Relaxed structures: Ca2LaAl9

In Ca2LaAl9, one Ca atom in 8 was replaced by Mg, Sr or Hf. All runs used one cell of 48 atoms, in which the atoms and the lattice relaxed.

Mg substituting for Ca in Ca2LaAl9 (R-3m), 1 in 8, relaxed in r2SCAN:
{"group": "R3m", "cell": {"a": 11.279, "c": 26.586}, "sites": [["Al", "3a", 0, 0, 0.1645], ["Al", "3a", 0, 0, 0.836], ["Al", "3a", 0, 0, 0], ["Al", "9b", 0.001, 0.5005, 0.1644], ["Al", "9b", 0.0011, 0.5006, 0.9999], ["Al", "9b", 0.0819, 0.1638, 0.2486], ["Al", "9b", 0.085, 0.1701, 0.0842], ["Al", "9b", 0.1646, 0.0823, 0.7516], ["Al", "9b", 0.1674, 0.3347, 0.1679], ["Al", "9b", 0.1693, 0.0847, 0.9158], ["Al", "18c", 0.0024, 0.2521, 0.5821], ["Al", "18c", 0.0874, 0.4185, 0.0839], ["Ca", "3a", 0, 0, 0.6417], ["Ca", "9b", 0.0001, 0.5, 0.3582], ["Ca", "9b", 0.1692, 0.3384, 0.9762], ["La", "3a", 0, 0, 0.4976], ["La", "9b", 0.1671, 0.3342, 0.8345], ["Mg", "3a", 0, 0, 0.36]]}

Mg substituting for Ca in Ca2LaAl9 (R-3m), 1 in 8, relaxed in PBEsol:
{"group": "R3m", "cell": {"a": 11.224, "c": 26.489}, "sites": [["Al", "3a", 0, 0, 0.336], ["Al", "3a", 0, 0, 0.5], ["Al", "3a", 0, 0, 0.6645], ["Al", "9b", 0.0005, 0.5003, 0.4999], ["Al", "9b", 0.0007, 0.5004, 0.6645], ["Al", "9b", 0.082, 0.1639, 0.7488], ["Al", "9b", 0.0851, 0.1702, 0.5839], ["Al", "9b", 0.1644, 0.0822, 0.2513], ["Al", "9b", 0.1673, 0.3346, 0.6679], ["Al", "9b", 0.1694, 0.0847, 0.4161], ["Al", "18c", 0.0026, 0.2521, 0.0824], ["Al", "18c", 0.087, 0.4181, 0.5837], ["Ca", "3a", 0, 0, 0.1414], ["Ca", "9b", 0.0001, 0.5001, 0.8584], ["Ca", "9b", 0.1692, 0.3384, 0.4759], ["La", "3a", 0, 0, 0.9976], ["La", "9b", 0.1671, 0.3342, 0.3345], ["Mg", "3a", 0, 0, 0.8597]]}

Mg substituting for Ca in Ca2LaAl9 (R-3m), 1 in 8, relaxed in HSE06:
{"group": "R3m", "cell": {"a": 11.318, "c": 26.627}, "sites": [["Al", "3a", 0, 0, 0.3366], ["Al", "3a", 0, 0, 0.5], ["Al", "3a", 0, 0, 0.6641], ["Al", "9b", 0.0008, 0.5004, 0.4999], ["Al", "9b", 0.0009, 0.5004, 0.664], ["Al", "9b", 0.0818, 0.1636, 0.7484], ["Al", "9b", 0.0852, 0.1704, 0.5842], ["Al", "9b", 0.1641, 0.082, 0.2518], ["Al", "9b", 0.1674, 0.3348, 0.6682], ["Al", "9b", 0.1697, 0.0848, 0.4157], ["Al", "18c", 0.0028, 0.2524, 0.082], ["Al", "18c", 0.0875, 0.4184, 0.584], ["Ca", "3a", 0, 0, 0.1415], ["Ca", "9b", 0.0001, 0.5001, 0.8583], ["Ca", "9b", 0.1694, 0.3388, 0.4761], ["La", "3a", 0, 0, 0.9973], ["La", "9b", 0.1671, 0.3342, 0.3346], ["Mg", "3a", 0, 0, 0.8602]]}

Sr substituting for Ca in Ca2LaAl9 (R-3m), 1 in 8, relaxed in r2SCAN:
{"group": "R3m", "cell": {"a": 11.333, "c": 26.711}, "sites": [["Al", "3a", 0, 0, 0.3353], ["Al", "3a", 0, 0, 0.5], ["Al", "3a", 0, 0, 0.6646], ["Al", "9b", 0.0001, 0.5, 0.3353], ["Al", "9b", 0.0825, 0.1649, 0.748], ["Al", "9b", 0.0845, 0.1689, 0.5847], ["Al", "9b", 0.1634, 0.0817, 0.2515], ["Al", "9b", 0.1669, 0.3339, 0.9983], ["Al", "9b", 0.1681, 0.3363, 0.8333], ["Al", "9b", 0.1693, 0.0846, 0.4153], ["Al", "18c", 0.0029, 0.251, 0.0819], ["Al", "18c", 0.0816, 0.4124, 0.5852], ["Ca", "3a", 0, 0, 0.1421], ["Ca", "9b", 0.0001, 0.5, 0.8578], ["Ca", "9b", 0.0012, 0.5006, 0.1418], ["La", "3a", 0, 0, 0.0006], ["La", "9b", 0.0003, 0.5001, 0.9998], ["Sr", "3a", 0, 0, 0.8578]]}

Sr substituting for Ca in Ca2LaAl9 (R-3m), 1 in 8, relaxed in PBEsol:
{"group": "R3m", "cell": {"a": 11.27, "c": 26.603}, "sites": [["Al", "3a", 0, 0, 0.1647], ["Al", "3a", 0, 0, 0.8352], ["Al", "3a", 0, 0, 0], ["Al", "9b", 0.0001, 0.5001, 0.8352], ["Al", "9b", 0.0824, 0.1647, 0.2484], ["Al", "9b", 0.0845, 0.169, 0.0844], ["Al", "9b", 0.1634, 0.0817, 0.7511], ["Al", "9b", 0.1669, 0.3338, 0.4983], ["Al", "9b", 0.168, 0.336, 0.3333], ["Al", "9b", 0.1694, 0.0847, 0.9156], ["Al", "18c", 0.0029, 0.2511, 0.5822], ["Al", "18c", 0.0818, 0.4126, 0.0849], ["Ca", "3a", 0, 0, 0.6419], ["Ca", "9b", 0, 0.5, 0.358], ["Ca", "9b", 0.0013, 0.5006, 0.6416], ["La", "3a", 0, 0, 0.5006], ["La", "9b", 0.0003, 0.5001, 0.4998], ["Sr", "3a", 0, 0, 0.358]]}

Sr substituting for Ca in Ca2LaAl9 (R-3m), 1 in 8, relaxed in HSE06:
{"group": "R3m", "cell": {"a": 11.368, "c": 26.749}, "sites": [["Al", "3a", 0, 0, 0.3356], ["Al", "3a", 0, 0, 0.5], ["Al", "3a", 0, 0, 0.6643], ["Al", "9b", 0.0002, 0.5001, 0.3357], ["Al", "9b", 0.0822, 0.1645, 0.748], ["Al", "9b", 0.0846, 0.1693, 0.5849], ["Al", "9b", 0.1631, 0.0816, 0.2515], ["Al", "9b", 0.167, 0.3339, 0.9979], ["Al", "9b", 0.168, 0.336, 0.8333], ["Al", "9b", 0.1696, 0.0848, 0.4152], ["Al", "18c", 0.0032, 0.2512, 0.0818], ["Al", "18c", 0.082, 0.4124, 0.5853], ["Ca", "3a", 0, 0, 0.142], ["Ca", "9b", 0, 0.5, 0.8579], ["Ca", "9b", 0.0013, 0.5006, 0.1417], ["La", "3a", 0, 0, 0.0007], ["La", "9b", 0.0003, 0.5002, 0.9997], ["Sr", "3a", 0, 0, 0.8579]]}

Hf substituting for Ca in Ca2LaAl9 (R-3m), 1 in 8, relaxed in r2SCAN:
{"group": "R3m", "cell": {"a": 11.253, "c": 26.48}, "sites": [["Al", "3a", 0, 0, 0.3347], ["Al", "3a", 0, 0, 0.5001], ["Al", "3a", 0, 0, 0.6652], ["Al", "9b", 0.0006, 0.5003, 0.3356], ["Al", "9b", 0.0086, 0.5043, 0.5], ["Al", "9b", 0.0805, 0.1609, 0.7511], ["Al", "9b", 0.0851, 0.1703, 0.5846], ["Al", "9b", 0.1655, 0.0828, 0.2503], ["Al", "9b", 0.1672, 0.3343, 0.9979], ["Al", "9b", 0.1689, 0.0844, 0.4154], ["Al", "18c", 0.002, 0.2521, 0.0823], ["Al", "18c", 0.0916, 0.4219, 0.5832], ["Ca", "3a", 0, 0, 0.1417], ["Ca", "9b", 0.167, 0.3341, 0.1914], ["Ca", "9b", 0.1671, 0.3341, 0.4756], ["Hf", "3a", 0, 0, 0.8597], ["La", "3a", 0, 0, 0.9994], ["La", "9b", 0.1669, 0.3339, 0.3332]]}

Hf substituting for Ca in Ca2LaAl9 (R-3m), 1 in 8, relaxed in PBEsol:
{"group": "R3m", "cell": {"a": 11.194, "c": 26.39}, "sites": [["Al", "3a", 0, 0, 0.0001], ["Al", "3a", 0, 0, 0.1652], ["Al", "3a", 0, 0, 0.8347], ["Al", "9b", 0.0006, 0.5003, 0.8356], ["Al", "9b", 0.0081, 0.504, 0], ["Al", "9b", 0.0805, 0.161, 0.2513], ["Al", "9b", 0.0852, 0.1703, 0.0843], ["Al", "9b", 0.1653, 0.0827, 0.75], ["Al", "9b", 0.1672, 0.3344, 0.498], ["Al", "9b", 0.169, 0.0845, 0.9158], ["Al", "18c", 0.0022, 0.2521, 0.5826], ["Al", "18c", 0.0914, 0.4216, 0.0829], ["Ca", "3a", 0, 0, 0.6415], ["Ca", "9b", 0.167, 0.334, 0.6916], ["Ca", "9b", 0.1672, 0.3343, 0.9754], ["Hf", "3a", 0, 0, 0.3601], ["La", "3a", 0, 0, 0.4993], ["La", "9b", 0.1669, 0.3339, 0.8332]]}

Hf substituting for Ca in Ca2LaAl9 (R-3m), 1 in 8, relaxed in HSE06:
{"group": "R3m", "cell": {"a": 11.289, "c": 26.518}, "sites": [["Al", "3a", 0, 0, 0.0001], ["Al", "3a", 0, 0, 0.1647], ["Al", "3a", 0, 0, 0.8351], ["Al", "9b", 0.0005, 0.5002, 0.836], ["Al", "9b", 0.0091, 0.5045, 0.0001], ["Al", "9b", 0.0803, 0.1605, 0.251], ["Al", "9b", 0.0853, 0.1707, 0.0847], ["Al", "9b", 0.1651, 0.0826, 0.7502], ["Al", "9b", 0.1674, 0.3348, 0.4976], ["Al", "9b", 0.1691, 0.0845, 0.9153], ["Al", "18c", 0.0024, 0.2523, 0.5823], ["Al", "18c", 0.0917, 0.4218, 0.0833], ["Ca", "3a", 0, 0, 0.6416], ["Ca", "9b", 0.167, 0.334, 0.9754], ["Ca", "9b", 0.1671, 0.3342, 0.6915], ["Hf", "3a", 0, 0, 0.3602], ["La", "3a", 0, 0, 0.4995], ["La", "9b", 0.1671, 0.3341, 0.8332]]}
